Relaxed structures: Al2AsSb

In Al2AsSb, every Sb atom was replaced by P or Bi. Each began in the structure of Al2AsSb, and the atoms and the lattice relaxed within its symmetry.

Al2AsBi (R3m), relaxed in PBE (Quantum ESPRESSO):
{"group": "R3m", "cell": {"a": 4.291, "c": 21.132}, "sites": [["Al", "3a", 0, 0, 0.5076], ["Al", "3a", 0, 0, 0.9931], ["As", "3a", 0, 0, 0.6254], ["Bi", "3a", 0, 0, 0.1239]]}

Al2AsBi (R3m), held on the lattice of Al2AsSb, relaxed in PBE (Quantum ESPRESSO):
{"group": "R3m", "cell": {"a": 4.226, "c": 20.743}, "sites": [["Al", "3a", 0, 0, 0.0072], ["Al", "3a", 0, 0, 0.4924], ["As", "3a", 0, 0, 0.3741], ["Bi", "3a", 0, 0, 0.8764]]}
